Crystal record: Y2Cu2Ge (Cmmm)

This crystal was modelled from Y2Cu2Ga (Cmmm) by replacing Ga by Ge.

How was it computed?
We optimised the atoms and lattice with plane-wave r2SCAN in VASP, keeping the symmetry. We then ran RPA@r2SCAN (VASP) on the result. For comparison we relaxed it with PBEsol (GPAW) and the machine-learned potential SevenNet-0.

Computing times, on virtual CPUs of a shared Intel Xeon server
Method | k-points | One run
r2SCAN (VASP) | 10×10×12 | not given
r2SCAN (GPAW) | 10×10×12 | 5.2 min on 8 CPUs
PBEsol (GPAW) | 10×10×12 | 2.2 min on 6 CPUs
RPA@r2SCAN (VASP) | n/a | not given
SevenNet-0 | n/a | under 1 s on 1 CPU
One run is the wall time to compute the 5-atom cell from scratch, at fixed geometry with those k-points, plus any analysis of its bands, orbitals and charges, which differs between methods. The RPA's time for a cell covers about twenty starts of its program, on the primitive cell and several k-meshes, which count as one run.

The RPA's numerical error is about 5 meV per atom in a crystal with a clear gap and 15 in one without, or at times three times that, so it doesn't resolve smaller differences. The density of states is a broadened average over interpolated bands, and can be 20% or more from the value at the Fermi level itself. The k-mesh alone can make changes of about 3% in the density of states, so its trend here is hardly resolved.

Where are the atoms?
The crystal is orthorhombic (Cmmm). Its primitive cell in extended XYZ format, in Å:
5
Lattice="2.0739 -6.6054 0 2.0739 6.6054 0 0 0 3.5811" pbc="T T T"
Cu 2.074 -2.63 1.791
Cu 2.074 2.63 1.791
Ge 2.074 0 1.791
Y 2.074 -4.96 0
Y 2.074 4.96 0

What does the calculation predict?
Property | r2SCAN | PBEsol | RPA@r2SCAN | SevenNet-0
Formation energy (eV/atom) | −0.493 | −0.489 | −0.510 | −0.477
Volume per atom (Å³) | 19.62 | 19.03 | n/a | 19.46
Bulk modulus (GPa) | n/a | n/a | n/a | 69
Density of states at E_F (states/eV per atom) | 0.61 | 0.67 | n/a | n/a

It has no band gap in r2SCAN.

What is known of its stability?
At 0 K, SevenNet-0 finds it unstable, with imaginary vibration in a supercell of 80 atoms (down to 34i cm⁻¹).